Relaxed structures: RhCd2

Biaxial strain was applied to RhCd2 in the (001) plane. Positive strain is tensile. The atoms and the rest of the lattice relaxed, so that the only stress is the imposed one.

RhCd2 (P4/mmm), -0.8% biaxial strain in the (001) plane, relaxed in PBEsol (VASP):
{"group": "P4/mmm", "cell": {"a": 4.48, "c": 3.02}, "sites": [["Cd", "2f", 0, 0.5, 0], ["Rh", "1b", 0, 0, 0.5]]}

RhCd2 (P4/mmm), +0.8% biaxial strain in the (001) plane, relaxed in PBEsol (VASP):
{"group": "P4/mmm", "cell": {"a": 4.553, "c": 2.978}, "sites": [["Cd", "2f", 0, 0.5, 0], ["Rh", "1b", 0, 0, 0.5]]}

RhCd2 (P4/mmm), +1.6% biaxial strain in the (001) plane, relaxed in PBEsol (VASP):
{"group": "P4/mmm", "cell": {"a": 4.589, "c": 2.959}, "sites": [["Cd", "2f", 0, 0.5, 0], ["Rh", "1b", 0, 0, 0.5]]}

RhCd2 (P4/mmm), +1.6% biaxial strain in the (001) plane, other dimensions held, relaxed in PBEsol (VASP):
{"group": "P4/mmm", "cell": {"a": 4.589, "c": 2.998}, "sites": [["Cd", "2f", 0, 0.5, 0], ["Rh", "1b", 0, 0, 0.5]]}
